Relaxed structures: TiB2

In TiB2, one Ti atom in 8 was replaced by La or Lu. All runs used one cell of 24 atoms, in which the atoms and the lattice relaxed.

La substituting for Ti in TiB2 (P6/mmm), 1 in 8, relaxed in r2SCAN (VASP):
{"group": "P6/mmm", "cell": {"a": 6.152, "c": 6.845}, "sites": [["B", "4h", "1/3", "2/3", 0.2602], ["B", "12o", 0.1703, 0.3406, 0.2686], ["La", "1a", 0, 0, 0], ["Ti", "1b", 0, 0, 0.5], ["Ti", "3f", 0, 0.5, 0], ["Ti", "3g", 0, 0.5, 0.5]]}

La substituting for Ti in TiB2 (P6/mmm), 1 in 8, relaxed in PBEsol (VASP):
{"group": "P6/mmm", "cell": {"a": 6.132, "c": 6.746}, "sites": [["B", "4h", "1/3", "2/3", 0.2591], ["B", "12o", 0.1702, 0.3404, 0.2684], ["La", "1a", 0, 0, 0], ["Ti", "1b", 0, 0, 0.5], ["Ti", "3f", 0, 0.5, 0], ["Ti", "3g", 0, 0.5, 0.5]]}

La substituting for Ti in TiB2 (P6/mmm), 1 in 8, relaxed in r2SCAN-L (VASP):
{"group": "P6/mmm", "cell": {"a": 6.143, "c": 6.854}, "sites": [["B", "4h", "1/3", "2/3", 0.2603], ["B", "12o", 0.1704, 0.3408, 0.2688], ["La", "1a", 0, 0, 0], ["Ti", "1b", 0, 0, 0.5], ["Ti", "3f", 0, 0.5, 0], ["Ti", "3g", 0, 0.5, 0.5]]}

Lu substituting for Ti in TiB2 (P6/mmm), 1 in 8, relaxed in r2SCAN (VASP):
{"group": "P6/mmm", "cell": {"a": 6.103, "c": 6.586}, "sites": [["B", "4h", "1/3", "2/3", 0.2541], ["B", "12o", 0.1684, 0.3368, 0.2566], ["Lu", "1a", 0, 0, 0], ["Ti", "1b", 0, 0, 0.5], ["Ti", "3f", 0, 0.5, 0], ["Ti", "3g", 0, 0.5, 0.5]]}

Lu substituting for Ti in TiB2 (P6/mmm), 1 in 8, relaxed in PBEsol (VASP):
{"group": "P6/mmm", "cell": {"a": 6.083, "c": 6.499}, "sites": [["B", "4h", "1/3", "2/3", 0.2537], ["B", "12o", 0.1684, 0.3367, 0.2566], ["Lu", "1a", 0, 0, 0], ["Ti", "1b", 0, 0, 0.5], ["Ti", "3f", 0, 0.5, 0], ["Ti", "3g", 0, 0.5, 0.5]]}

Lu substituting for Ti in TiB2 (P6/mmm), 1 in 8, relaxed in r2SCAN-L (VASP):
{"group": "P6/mmm", "cell": {"a": 6.094, "c": 6.594}, "sites": [["B", "4h", "1/3", "2/3", 0.2541], ["B", "12o", 0.1685, 0.3369, 0.2567], ["Lu", "1a", 0, 0, 0], ["Ti", "1b", 0, 0, 0.5], ["Ti", "3f", 0, 0.5, 0], ["Ti", "3g", 0, 0.5, 0.5]]}
